Relaxed structures: HfZrSn2S8

Films of HfZrSn2S8 with (100) faces were cut to different thicknesses. Each has the bulk's composition, and bare surfaces. The in-plane lattice was held at the bulk's, and all atoms relaxed.

HfZrSn2S8 (I-4m2), relaxed in r2SCAN+D3(BJ)-ATM:
{"group": "I-4m2", "cell": {"a": 8.358, "c": 8.063}, "sites": [["Hf", "2a", 0, 0, 0], ["S", "8i", 0, 0.1869, 0.7233], ["S", "8i", 0, 0.3113, 0.0282], ["Sn", "2b", 0, 0, 0.5], ["Sn", "2c", 0, 0.5, 0.25], ["Zr", "2d", 0, 0.5, 0.75]]}

The (100) surface of HfZrSn2S8 (I-4m2), 4.2 Å film, relaxed in HSE06:
12
Lattice="8.3818 0 0 0 8.0399 0 0 0 16.1348" pbc="T T F"
S 0 0.463 6.251
S 4.191 1.553 6.256
Sn 0 2.065 8.067
Hf 4.191 3.061 8.067
S 1.735 3.68 8.067
S 6.646 3.68 8.067
S 2.469 6.366 8.067
S 5.913 6.366 8.067
Zr 0 6.983 8.067
Sn 4.191 7.987 8.067
S 0 0.463 9.883
S 4.191 1.553 9.879

The (100) surface of HfZrSn2S8 (I-4m2), 4.2 Å film, relaxed in PBEsol:
12
Lattice="8.3174 0 0 0 8.0479 0 0 0 16.1348" pbc="T T F"
S 0 0.436 6.254
S 4.159 1.586 6.26
Sn 0 2.059 8.067
Hf 4.159 3.095 8.067
S 1.72 3.734 8.067
S 6.597 3.734 8.067
S 2.457 6.319 8.067
S 5.861 6.319 8.067
Zr 0 6.955 8.067
Sn 4.159 8.003 8.067
S 0 0.436 9.881
S 4.159 1.586 9.875

The (100) surface of HfZrSn2S8 (I-4m2), 4.2 Å film, relaxed in r2SCAN:
12
Lattice="8.3932 0 0 0 8.0779 0 0 0 16.1348" pbc="T T F"
S 0 0.476 6.246
S 4.197 1.555 6.253
Sn 0 2.083 8.067
Hf 4.197 3.061 8.067
S 1.748 3.695 8.067
S 6.645 3.695 8.067
S 2.469 6.395 8.067
S 5.924 6.395 8.067
Zr 0 7.022 8.067
Sn 4.197 8.019 8.067
S 0 0.476 9.889
S 4.197 1.555 9.882

The (100) surface of HfZrSn2S8 (I-4m2), 4.2 Å film, relaxed in r2SCAN+D3(BJ)-ATM:
12
Lattice="8.3571 0 0 0 8.0621 0 0 0 16.1348" pbc="T T F"
S 0 0.459 6.248
S 4.179 1.568 6.255
Sn 0 2.065 8.067
Hf 4.179 3.079 8.067
S 1.73 3.696 8.067
S 6.627 3.696 8.067
S 2.469 6.375 8.067
S 5.888 6.375 8.067
Zr 0 6.985 8.067
Sn 4.179 8.016 8.067
S 0 0.459 9.887
S 4.179 1.568 9.88

The (100) surface of HfZrSn2S8 (I-4m2), 8.3 Å film, relaxed in HSE06:
24
Lattice="8.3818 0 0 0 8.0399 0 0 0 20.2952" pbc="T T F"
S 4.191 2.077 6.401
S 0 8.015 6.447
Sn 4.191 0.126 7.783
S 2.651 6.245 7.795
S 5.73 6.245 7.795
Sn 0 1.887 7.856
S 1.543 3.787 7.928
S 6.839 3.787 7.928
Hf 4.191 4.048 8.143
Zr 0 5.997 8.184
S 0 0.239 9.644
S 4.191 1.765 9.588
S 4.191 4.259 10.652
S 0 5.785 10.707
Zr 4.191 1.977 12.111
Hf 0 0.028 12.153
Sn 4.191 5.907 12.439
S 2.648 7.807 12.367
S 5.734 7.807 12.367
S 1.539 2.226 12.501
S 6.842 2.226 12.501
Sn 0 4.146 12.512
S 4.191 3.995 13.848
S 0 6.097 13.894

The (100) surface of HfZrSn2S8 (I-4m2), 8.3 Å film, relaxed in PBEsol:
24
Lattice="8.3174 0 0 0 8.0479 0 0 0 20.2952" pbc="T T F"
S 4.159 2.132 6.4
S 0 8.022 6.502
S 2.614 6.204 7.684
S 5.703 6.204 7.684
Sn 4.159 0.121 7.756
Sn 0 1.888 7.92
S 1.539 3.817 8.078
S 6.779 3.817 8.078
Hf 4.159 4.057 8.107
Zr 0 6.002 8.228
S 4.159 1.796 9.558
S 0 0.203 9.69
S 4.159 4.227 10.605
S 0 5.82 10.737
Zr 4.159 1.978 12.067
Hf 0 0.033 12.188
S 2.62 7.841 12.217
S 5.697 7.841 12.217
Sn 4.159 5.912 12.375
Sn 0 4.145 12.54
S 1.545 2.18 12.612
S 6.773 2.18 12.612
S 4.159 3.998 13.793
S 0 6.156 13.895

The (100) surface of HfZrSn2S8 (I-4m2), 8.3 Å film, relaxed in r2SCAN:
24
Lattice="8.3932 0 0 0 8.0779 0 0 0 20.2952" pbc="T T F"
S 4.197 2.099 6.388
S 0 8.065 6.444
Sn 4.197 0.127 7.765
S 2.65 6.27 7.763
S 5.744 6.27 7.763
Sn 0 1.894 7.867
S 1.554 3.8 7.966
S 6.84 3.8 7.966
Hf 4.197 4.065 8.131
Zr 0 6.026 8.191
S 4.197 1.769 9.582
S 0 0.244 9.664
S 4.197 4.283 10.632
S 0 5.808 10.714
Zr 4.197 1.987 12.104
Hf 0 0.026 12.164
S 2.643 7.839 12.329
S 5.75 7.839 12.329
Sn 4.197 5.933 12.428
S 1.547 2.231 12.533
S 6.846 2.231 12.533
Sn 0 4.166 12.53
S 4.197 4.026 13.851
S 0 6.138 13.907

The (100) surface of HfZrSn2S8 (I-4m2), 8.3 Å film, relaxed in r2SCAN+D3(BJ)-ATM:
24
Lattice="8.3571 0 0 0 8.0621 0 0 0 20.2952" pbc="T T F"
S 4.179 2.098 6.387
S 0 8.053 6.449
Sn 4.179 0.129 7.766
S 2.636 6.258 7.766
S 5.721 6.258 7.766
Sn 0 1.888 7.878
S 1.548 3.79 8
S 6.81 3.79 8
Hf 4.179 4.059 8.131
Zr 0 6.013 8.201
S 4.179 1.766 9.577
S 0 0.242 9.668
S 4.179 4.273 10.628
S 0 5.797 10.718
Zr 4.179 1.982 12.095
Hf 0 0.028 12.164
S 2.631 7.821 12.295
S 5.726 7.821 12.295
Sn 4.179 5.919 12.417
S 1.542 2.227 12.529
S 6.815 2.227 12.529
Sn 0 4.16 12.529
S 4.179 4.022 13.846
S 0 6.129 13.909

The (100) surface of HfZrSn2S8 (I-4m2), 12.5 Å film, relaxed in HSE06:
36
Lattice="8.3818 0 0 0 8.0399 0 0 0 24.4556" pbc="T T F"
S 4.191 2.081 6.392
S 0 8.016 6.413
Sn 4.191 0.134 7.794
Sn 0 1.887 7.841
S 2.656 6.247 7.814
S 5.726 6.247 7.814
S 1.541 3.793 7.921
S 6.84 3.793 7.921
Hf 4.191 4.012 8.138
Zr 0 6.037 8.147
S 0 0.266 9.625
S 4.191 1.735 9.601
S 4.191 4.205 10.673
S 0 5.846 10.687
Hf 0 0.041 12.228
Zr 4.191 1.956 12.228
S 1.571 2.229 12.228
S 6.81 2.229 12.228
Sn 0 4.009 12.228
Sn 4.191 6.028 12.228
S 2.613 7.803 12.228
S 5.769 7.803 12.228
S 4.191 4.205 13.783
S 0 5.846 13.769
S 0 0.266 14.83
S 4.191 1.735 14.855
Hf 4.191 4.012 16.318
Zr 0 6.037 16.309
S 1.541 3.793 16.535
S 6.84 3.793 16.535
Sn 0 1.887 16.614
S 2.656 6.247 16.641
S 5.726 6.247 16.641
Sn 4.191 0.134 16.662
S 0 8.016 18.042
S 4.191 2.081 18.064

The (100) surface of HfZrSn2S8 (I-4m2), 12.5 Å film, relaxed in PBEsol:
36
Lattice="8.3174 0 0 0 8.0479 0 0 0 24.4556" pbc="T T F"
S 4.159 2.141 6.426
S 0 8.023 6.46
S 2.624 6.212 7.737
S 5.693 6.212 7.737
Sn 4.159 0.138 7.799
Sn 0 1.893 7.892
S 1.537 3.826 8.066
S 6.781 3.826 8.066
Hf 4.159 4.028 8.15
Zr 0 6.041 8.185
S 4.159 1.754 9.615
S 0 0.237 9.658
S 4.159 4.172 10.671
S 0 5.886 10.701
Hf 0 0.036 12.228
Zr 4.159 1.951 12.228
S 1.565 2.196 12.228
S 6.753 2.196 12.228
Sn 0 4.007 12.228
Sn 4.159 6.02 12.228
S 2.585 7.827 12.228
S 5.732 7.827 12.228
S 4.159 4.172 13.784
S 0 5.886 13.755
S 0 0.237 14.797
S 4.159 1.754 14.84
Hf 4.159 4.028 16.306
Zr 0 6.041 16.271
S 1.537 3.826 16.39
S 6.781 3.826 16.39
Sn 0 1.893 16.563
Sn 4.159 0.138 16.657
S 2.624 6.212 16.719
S 5.693 6.212 16.719
S 4.159 2.141 18.03
S 0 8.023 17.996

The (100) surface of HfZrSn2S8 (I-4m2), 12.5 Å film, relaxed in r2SCAN:
36
Lattice="8.3932 0 0 0 8.0779 0 0 0 24.4556" pbc="T T F"
S 4.197 2.107 6.381
S 0 8.068 6.404
Sn 4.197 0.138 7.776
Sn 0 1.897 7.846
S 2.655 6.275 7.782
S 5.739 6.275 7.782
S 1.552 3.807 7.956
S 6.841 3.807 7.956
Hf 4.197 4.027 8.131
Zr 0 6.07 8.145
S 0 0.273 9.637
S 4.197 1.734 9.598
S 4.197 4.228 10.66
S 0 5.873 10.683
Hf 0 0.037 12.228
Zr 4.197 1.96 12.228
S 1.578 2.239 12.228
S 6.816 2.239 12.228
Sn 0 4.025 12.228
Sn 4.197 6.052 12.228
S 2.607 7.829 12.228
S 5.786 7.829 12.228
S 4.197 4.228 13.796
S 0 5.873 13.772
S 0 0.273 14.819
S 4.197 1.734 14.858
Hf 4.197 4.027 16.325
Zr 0 6.07 16.31
S 1.552 3.807 16.5
S 6.841 3.807 16.5
Sn 0 1.897 16.609
Sn 4.197 0.138 16.68
S 2.655 6.275 16.674
S 5.739 6.275 16.674
S 4.197 2.107 18.075
S 0 8.068 18.052

The (100) surface of HfZrSn2S8 (I-4m2), 12.5 Å film, relaxed in r2SCAN+D3(BJ)-ATM:
36
Lattice="8.3571 0 0 0 8.0621 0 0 0 24.4556" pbc="T T F"
S 4.179 2.105 6.39
S 0 8.055 6.414
Sn 4.179 0.14 7.787
S 2.642 6.263 7.797
S 5.715 6.263 7.797
Sn 0 1.891 7.861
S 1.546 3.797 7.994
S 6.811 3.797 7.994
Hf 4.179 4.023 8.142
Zr 0 6.056 8.16
S 0 0.271 9.645
S 4.179 1.729 9.606
S 4.179 4.219 10.665
S 0 5.862 10.689
Hf 0 0.038 12.228
Zr 4.179 1.955 12.228
S 1.572 2.234 12.228
S 6.785 2.234 12.228
Sn 0 4.017 12.228
Sn 4.179 6.038 12.228
S 2.595 7.813 12.228
S 5.762 7.813 12.228
S 4.179 4.219 13.791
S 0 5.862 13.766
S 0 0.271 14.81
S 4.179 1.729 14.849
Hf 4.179 4.023 16.313
Zr 0 6.056 16.296
S 1.546 3.797 16.461
S 6.811 3.797 16.461
Sn 0 1.891 16.595
Sn 4.179 0.14 16.669
S 2.642 6.263 16.659
S 5.715 6.263 16.659
S 0 8.055 18.041
S 4.179 2.105 18.065
